Relaxed structures: CdZnSnO4

One point defect at a time was put into CdZnSnO4: O vacancy (next to 2 Cd, 1 Sn and 1 Zn); Zn vacancy; Cd-on-Sn antisite. The perfect cell has 28 atoms. Its lattice was held, and the atoms relaxed.

A neutral O vacancy (next to 2 Cd, 1 Sn and 1 Zn) in CdZnSnO4 (Imma), 28-atom cell, relaxed in PBEsol (VASP):
27
Lattice="0 6.171 0 6.4139 0 0 0 0 -9.0695" pbc="T T T"
O 1.674 1.543 -8.821
O 4.836 1.543 -8.783
Zn 3.215 4.628 -8.157
O 3.183 0.092 -6.802
Sn 1.609 1.543 -6.787
Sn 4.773 1.543 -6.763
O 3.183 2.994 -6.802
O 6.399 0.129 -6.746
O 6.399 2.957 -6.746
Zn 6.089 4.628 -5.768
O 1.54 1.543 -4.736
O 4.712 1.543 -4.729
Cd 3.088 3.156 -4.465
Cd 3.088 6.101 -4.465
O 4.841 4.628 -4.336
Zn 6.312 1.543 -3.563
O 0.03 3.202 -2.358
Sn 1.701 4.628 -2.362
O 0.03 6.054 -2.358
O 3.361 3.154 -2.151
Sn 4.871 4.628 -2.247
O 3.361 6.102 -2.151
Zn 3.296 1.543 -0.941
O 1.66 4.628 -0.296
O 4.859 4.628 -0.167
Cd 0.053 0.017 -0.043
Cd 0.053 3.068 -0.043

A neutral Zn vacancy in CdZnSnO4 (Imma), 28-atom cell, spin-polarized, relaxed in PBEsol (VASP):
27
Lattice="0 6.171 0 6.4139 0 0 0 0 -9.0695" pbc="T T T"
Cd 0 3.091 -9.068
Cd 0 6.166 -9.068
O 1.623 1.543 -8.89
O 4.791 1.543 -8.89
Zn 3.207 4.628 -8.06
O 3.207 0.104 -6.903
O 3.207 2.981 -6.903
O 0 0.126 -6.773
Sn 1.626 1.543 -6.842
Sn 4.788 1.543 -6.842
O 0 2.96 -6.773
Zn 0 4.628 -5.486
O 1.691 1.543 -4.835
O 4.723 1.543 -4.835
Cd 3.207 0.008 -4.531
Cd 3.207 3.078 -4.531
O 1.614 4.628 -4.328
O 4.8 4.628 -4.328
O 3.207 3.23 -2.207
O 0 3.28 -2.19
Sn 1.577 4.628 -2.233
Sn 4.836 4.628 -2.233
O 0 5.976 -2.19
O 3.207 6.027 -2.207
Zn 3.207 1.543 -1.038
O 1.638 4.628 -0.144
O 4.776 4.628 -0.144

A neutral Cd-on-Sn antisite in CdZnSnO4 (Imma), 28-atom cell, spin-polarized, relaxed in PBEsol (VASP):
{"group": "P2/m", "cell": {"a": 6.414, "b": 6.171, "c": 9.07, "beta": 90.0}, "sites": [["Cd", "1h", 0.5, 0.5, 0.5], ["Cd", "4o", 0.2566, 0.249, 0.255], ["O", "2m", 0.0045, 0, 0.226], ["O", "2m", 0.4902, 0, 0.7719], ["O", "2n", 0.0029, 0.5, 0.2677], ["O", "2n", 0.4964, 0.5, 0.7468], ["O", "4o", 0.2302, 0.2593, 0.5065], ["O", "4o", 0.2488, 0.2277, 0.9967], ["Sn", "1a", 0, 0, 0], ["Sn", "1d", 0.5, 0, 0], ["Sn", "1f", 0, 0.5, 0.5], ["Zn", "2m", 0.238, 0, 0.6378], ["Zn", "2n", 0.2442, 0.5, 0.8626]]}
